Crystal record: Ba4Cr3SnO12 (C2/m)

The starting structure is that of Ba4PbBi3O12 (C2/m), with Bi replaced by Cr, and Pb replaced by Sn.

Method
VASP relaxed the atoms and the lattice in PBE+U, with PBE PAW potentials (O, Cr_pv, Sn_d, Ba_sv_GW), a 520 eV cutoff, Gaussian smearing of 0.05 eV, U = 3.7 eV on Cr d and 5×5×3 k-points along the computed cell's own vectors. r2SCAN was run once at that geometry, with no U, from the same starting spins. Its potential for Cr has the 3p shell in the core. The spins are collinear and spin–orbit coupling is left out, so no moment has an orbital part. An atom's moment is the part within a sphere round it, so the atoms' moments needn't add up to the cell's. In a test, such moments on V to Ni lay typically 0.2 to 0.4 μB from measured ordered moments. In a test, a search of spin orders like the one below ended with antiparallel spins for three in four known antiferromagnets, and with parallel ones for seven in eight ferromagnets.

Computing times, on virtual CPUs of a shared Intel Xeon server
Method | k-points | Work | Runs | Total CPU time
PBE+U (VASP) | 5×5×3 | 1 cell of 20 atoms, relaxed | 18 | 14 h
r2SCAN (VASP) | 5×5×3 | 1 cell of 20 atoms, fixed geometry | 1 | 2.2 h
A total includes any relaxation, mostly from another method's geometry, and further runs for band edges, spin states, other properties or references, whose cells and meshes can differ.

The PBE+U formation energy is against the pure elements, each relaxed by the same method but with no U on Cr. It includes the fitted corrections of Wang et al. (2021) that the Materials Project uses: −0.687 eV for each O and −1.999 eV for each Cr. In a test on known compounds, such values lay typically 0.05 eV per atom from measured enthalpies, and over 0.18 in one case of ten. It doesn't show whether the crystal is stable against other compounds.

Structure
The crystal is monoclinic (C2/m). Its 20-atom cell in POSCAR format:
Ba4Cr3SnO12
1.0
4.9235 -2.849 -0.0125
4.9235 2.849 -0.0125
-3.237 0 9.3042
O Cr Sn Ba
12 3 1 4
Direct
0.8682 0.8682 0.1266
0.3729 0.3729 0.6337
0.6271 0.6271 0.3663
0.1318 0.1318 0.8734
0.6237 0.1136 0.3694
0.1229 0.6356 0.8788
0.3644 0.8771 0.1212
0.8864 0.3763 0.6306
0.1136 0.6237 0.3694
0.6356 0.1229 0.8788
0.8771 0.3644 0.1212
0.3763 0.8864 0.6306
0.7499 0.7499 0.2458
0.2501 0.2501 0.7542
0 0 0
0.5 0.5 0.5
0.1231 0.1231 0.3698
0.6267 0.6267 0.879
0.3733 0.3733 0.121
0.8769 0.8769 0.6302

Spin moments in μB, in the same order of atoms:
PBE+U: −0.06 0.03 −0.03 0.06 −0.01 −0.03 −0.05 0.00 −0.01 −0.03 −0.05 0.00 2.15 −2.14 2.15 0.00 0.00 0.00 0.00 0.00
r2SCAN: −0.07 0.04 −0.03 0.08 0.00 −0.01 −0.06 0.00 0.00 −0.01 −0.06 0.00 2.14 −2.17 1.98 0.00 0.00 0.00 −0.01 0.00

Results
Net spin moment of the 20-atom cell: PBE+U gives 2.00 μB, r2SCAN gives 1.84 μB
Formation energy: PBE+U gives −2.538 eV/atom
Volume: PBE+U gives 13.04 Å³ per atom

In PBE+U the state given has antiparallel spins that don't cancel, and a gap at the computed k-points. Its spins started with sizes of 4 μB on Cr. The crystal was first relaxed from a start with parallel spins, and two other patterns of signs were then tried at that geometry. The lower lay 64 meV per atom of Cr below the first state, so it was relaxed in its turn and is the one given. The first had parallel spins, with a net moment of 6.00 μB for this cell. An order that wasn't tried may lie lower. The relaxation kept the symmetry of the atoms and their starting spins. Any distortions of under 0.02 Å were then averaged out.